Relaxed structures: Ru2Ni

Films of Ru2Ni with (11-20) faces were cut to different thicknesses. Each has the bulk's composition, and bare surfaces. Indices refer to the conventional cell of the ordered crystal (P-3m1). On the cubic axes of the simpler crystal in which Ru and Ni aren't told apart, (11-20) is of the type {110}. The in-plane lattice was held at the bulk's, and all atoms relaxed.

The (11-20) surface of Ru2Ni (P-3m1), 3.9 Å film, relaxed in PBEsol (Quantum ESPRESSO):
9
Lattice="6.2958 0 0 0 4.5545 0 0 0 15.6287" pbc="T T F"
Ru 1.068 0.737 6.612
Ru 5.228 3.817 6.612
Ni 3.148 2.277 6.667
Ni 3.148 0 7.814
Ru 5.276 1.49 7.814
Ru 1.02 3.064 7.814
Ru 1.068 0.737 9.016
Ni 3.148 2.277 8.962
Ru 5.228 3.817 9.016

The (11-20) surface of Ru2Ni (P-3m1), 5.3 Å film, relaxed in PBEsol (Quantum ESPRESSO):
12
Lattice="6.2958 0 0 0 4.5545 0 0 0 16.943" pbc="T T F"
Ru 1.036 0.749 6.647
Ru 5.26 3.805 6.647
Ni 3.148 2.277 6.743
Ni 3.148 0 7.736
Ru 5.227 1.484 7.743
Ru 1.069 3.071 7.743
Ru 1.069 0.793 9.2
Ni 3.148 2.277 9.207
Ru 5.227 3.761 9.2
Ni 3.148 0 10.2
Ru 5.26 1.528 10.296
Ru 1.036 3.026 10.296

The (11-20) surface of Ru2Ni (P-3m1), 6.6 Å film, relaxed in PBEsol (Quantum ESPRESSO):
15
Lattice="6.2958 0 0 0 4.5545 0 0 0 18.2574" pbc="T T F"
Ru 1.071 0.759 6.615
Ru 5.225 3.796 6.615
Ni 3.148 2.277 6.747
Ni 3.148 0 7.823
Ru 5.254 1.491 7.761
Ru 1.042 3.063 7.761
Ru 1.041 0.757 9.129
Ni 3.148 2.277 9.129
Ru 5.255 3.798 9.129
Ni 3.148 0 10.434
Ru 5.254 1.491 10.497
Ru 1.042 3.063 10.497
Ni 3.148 2.277 11.51
Ru 1.071 0.759 11.642
Ru 5.225 3.796 11.642
